Relaxed structures: Hf2Fe3Sn

One point defect at a time was put into Hf2Fe3Sn: Sn vacancy; Fe-on-Sn antisite; Sn-on-Hf antisite. The perfect cell has 36 atoms. Its lattice was held, and the atoms relaxed.

Hf2Fe3Sn (P63/mmc), spin-polarized, relaxed in r2SCAN+rVV10:
{"group": "P6_3/mmc", "cell": {"a": 5.089, "c": 8.433}, "sites": [["Fe", "6h", 0.1769, 0.3538, 0.75], ["Hf", "4f", "1/3", "2/3", 0.0682], ["Sn", "2a", 0, 0, 0]]}

A neutral Sn vacancy in Hf2Fe3Sn (P63/mmc), 36-atom cell, spin-polarized, relaxed in r2SCAN:
{"group": "P-31m", "cell": {"a": 8.849, "c": 8.47}, "sites": [["Fe", "6k", 0, 0.17, 0.7663], ["Fe", "12l", 0.1564, 0.4874, 0.7505], ["Hf", "6k", 0, 0.33, 0.0637], ["Hf", "6k", 0, 0.333, 0.4288], ["Sn", "1b", 0, 0, 0.5], ["Sn", "2c", "1/3", "2/3", 0], ["Sn", "2d", "1/3", "2/3", 0.5]]}

A neutral Sn vacancy in Hf2Fe3Sn (P63/mmc), 36-atom cell, spin-polarized, relaxed in PBEsol:
{"group": "P-31m", "cell": {"a": 8.756, "c": 8.229}, "sites": [["Fe", "6k", 0, 0.1708, 0.7649], ["Fe", "12l", 0.1534, 0.4841, 0.75], ["Hf", "6k", 0, 0.3278, 0.0657], ["Hf", "6k", 0, 0.3332, 0.4288], ["Sn", "1b", 0, 0, 0.5], ["Sn", "2c", "1/3", "2/3", 0], ["Sn", "2d", "1/3", "2/3", 0.5]]}

A neutral Sn vacancy in Hf2Fe3Sn (P63/mmc), 36-atom cell, spin-polarized, relaxed in r2SCAN+rVV10:
{"group": "P-31m", "cell": {"a": 8.815, "c": 8.433}, "sites": [["Fe", "6k", 0, 0.1699, 0.7662], ["Fe", "12l", 0.1564, 0.4877, 0.7505], ["Hf", "6k", 0, 0.3299, 0.0641], ["Hf", "6k", 0, 0.333, 0.4286], ["Sn", "1b", 0, 0, 0.5], ["Sn", "2c", "1/3", "2/3", 0], ["Sn", "2d", "1/3", "2/3", 0.5]]}

A neutral Fe-on-Sn antisite in Hf2Fe3Sn (P63/mmc), 36-atom cell, spin-polarized, relaxed in r2SCAN:
{"group": "P-31m", "cell": {"a": 8.849, "c": 8.47}, "sites": [["Fe", "1a", 0, 0, 0], ["Fe", "6k", 0, 0.1707, 0.7606], ["Fe", "12l", 0.1566, 0.4875, 0.7506], ["Hf", "6k", 0, 0.3257, 0.0644], ["Hf", "6k", 0, 0.3338, 0.4309], ["Sn", "1b", 0, 0, 0.5], ["Sn", "2c", "1/3", "2/3", 0], ["Sn", "2d", "1/3", "2/3", 0.5]]}

A neutral Fe-on-Sn antisite in Hf2Fe3Sn (P63/mmc), 36-atom cell, spin-polarized, relaxed in PBEsol:
{"group": "P-31m", "cell": {"a": 8.756, "c": 8.229}, "sites": [["Fe", "1a", 0, 0, 0], ["Fe", "6k", 0, 0.1709, 0.7609], ["Fe", "12l", 0.1532, 0.4845, 0.7504], ["Hf", "6k", 0, 0.3246, 0.0648], ["Hf", "6k", 0, 0.3334, 0.4286], ["Sn", "1b", 0, 0, 0.5], ["Sn", "2c", "1/3", "2/3", 0], ["Sn", "2d", "1/3", "2/3", 0.5]]}

A neutral Fe-on-Sn antisite in Hf2Fe3Sn (P63/mmc), 36-atom cell, spin-polarized, relaxed in r2SCAN+rVV10:
{"group": "P-31m", "cell": {"a": 8.815, "c": 8.433}, "sites": [["Fe", "1a", 0, 0, 0], ["Fe", "6k", 0, 0.1708, 0.7605], ["Fe", "12l", 0.1566, 0.4877, 0.7506], ["Hf", "6k", 0, 0.3259, 0.0646], ["Hf", "6k", 0, 0.3338, 0.4308], ["Sn", "1b", 0, 0, 0.5], ["Sn", "2c", "1/3", "2/3", 0], ["Sn", "2d", "1/3", "2/3", 0.5]]}

A neutral Sn-on-Hf antisite in Hf2Fe3Sn (P63/mmc), 36-atom cell, spin-polarized, relaxed in r2SCAN:
{"group": "P31m", "cell": {"a": 8.849, "c": 8.47}, "sites": [["Fe", "3c", 0, 0.1583, 0.2491], ["Fe", "3c", 0, 0.51, 0.7488], ["Fe", "6d", 0.1578, 0.8207, 0.7518], ["Fe", "6d", 0.1776, 0.511, 0.2516], ["Hf", "1a", 0, 0, 0.5655], ["Hf", "2b", "1/3", "2/3", 0.5681], ["Hf", "2b", "1/3", "2/3", 0.9342], ["Hf", "3c", 0, 0.666, 0.431], ["Hf", "3c", 0, 0.6765, 0.0655], ["Sn", "1a", 0, 0, 0.9161], ["Sn", "3c", 0, 0.3323, 0.5014], ["Sn", "3c", 0, 0.3436, 0.002]]}

A neutral Sn-on-Hf antisite in Hf2Fe3Sn (P63/mmc), 36-atom cell, spin-polarized, relaxed in PBEsol:
{"group": "P31m", "cell": {"a": 8.756, "c": 8.229}, "sites": [["Fe", "3c", 0, 0.1544, 0.2492], ["Fe", "3c", 0, 0.5124, 0.7487], ["Fe", "6d", 0.1558, 0.8189, 0.7514], ["Fe", "6d", 0.1796, 0.5127, 0.2514], ["Hf", "1a", 0, 0, 0.5645], ["Hf", "2b", "1/3", "2/3", 0.5708], ["Hf", "2b", "1/3", "2/3", 0.9334], ["Hf", "3c", 0, 0.664, 0.4293], ["Hf", "3c", 0, 0.6746, 0.068], ["Sn", "1a", 0, 0, 0.9186], ["Sn", "3c", 0, 0.3314, 0.5002], ["Sn", "3c", 0, 0.3424, 0.0019]]}

A neutral Sn-on-Hf antisite in Hf2Fe3Sn (P63/mmc), 36-atom cell, spin-polarized, relaxed in r2SCAN+rVV10:
{"group": "P31m", "cell": {"a": 8.815, "c": 8.433}, "sites": [["Fe", "3c", 0, 0.1582, 0.249], ["Fe", "3c", 0, 0.5101, 0.7487], ["Fe", "6d", 0.1579, 0.8211, 0.7518], ["Fe", "6d", 0.1775, 0.511, 0.2516], ["Hf", "1a", 0, 0, 0.5658], ["Hf", "2b", "1/3", "2/3", 0.5682], ["Hf", "2b", "1/3", "2/3", 0.9339], ["Hf", "3c", 0, 0.6659, 0.4308], ["Hf", "3c", 0, 0.6762, 0.0657], ["Sn", "1a", 0, 0, 0.9168], ["Sn", "3c", 0, 0.3322, 0.5013], ["Sn", "3c", 0, 0.3434, 0.002]]}
